Trigonal BAlAsBi from first principles

This crystal was derived from GaAlAsSb (R3m; itself made from AlSb by substitution) by replacing Ga by B, then replacing Sb by Bi.

Method
VASP relaxed the cell in PBEsol, with PBE PAW potentials (B, Al, As, Bi_d), a 520 eV cutoff, Gaussian smearing of 0.02 eV. That geometry also served for the hybrid HSE06@PBE (GPAW) and MS2 (GPAW). A copy was also relaxed with the machine-learned potential PET-OMat-S.

Computing times, on virtual CPUs of a shared server
Method | k-points | One run
PBEsol (VASP) | 9×9×9 | not given
MS2 (GPAW) | 9×9×9 | 13 min on 2 CPUs
HSE06@PBE (GPAW) | 5×5×5 | 2.9 min on 2 CPUs
PET-OMat-S | n/a | under 1 s on 1 CPU
One run is the wall time to compute the 4-atom cell from scratch, at fixed geometry with those k-points, plus any analysis of its bands, orbitals and charges, which differs between methods.

Spin-orbit coupling is left out of the properties listed below, though the crystal holds Bi.

Structure
The crystal is trigonal (R3m). Its primitive cell in POSCAR format:
BAlAsBi
1.0
0 -3.4014 -1.9638
0 -3.4014 1.9638
-6.5332 2.2676 0
Al B As Bi
1 1 1 1
Direct
0.9931 0.9931 0.9794
0.5085 0.5085 0.5255
0.6145 0.6145 0.8435
0.1339 0.1339 0.4016

Stability
At 0 K, PBEsol finds no imaginary vibration at the zone centre. In PBEsol it is unstable against its elements.

Properties
Property | Method and value
Band gap (eV) | PBEsol gives 0.26, HSE06@PBE gives 0.89, MS2 gives 0.60
Formation energy (eV/atom) | PBEsol gives 0.204, PET-OMat-S gives 0.194
Volume per atom (Å³) | PBEsol gives 21.82, PET-OMat-S gives 22.64
Bulk modulus (GPa) | PBEsol gives 73, PET-OMat-S gives 66
Harmonic-mean electron mass (m_e) | MS2 gives 0.071
Harmonic-mean hole mass (m_e) | MS2 gives 0.12
Shear modulus (GPa) | PBEsol gives 46, PET-OMat-S gives 43
Highest TO phonon at Γ (cm⁻¹) | PBEsol gives 600, PET-OMat-S gives 579

The PBEsol gap is so narrow that the bands may be crossed or inverted. Local-orbital PBEsol+D3 in the program PySCF disagrees on the harmonic-mean electron mass, giving 0.293 m_e.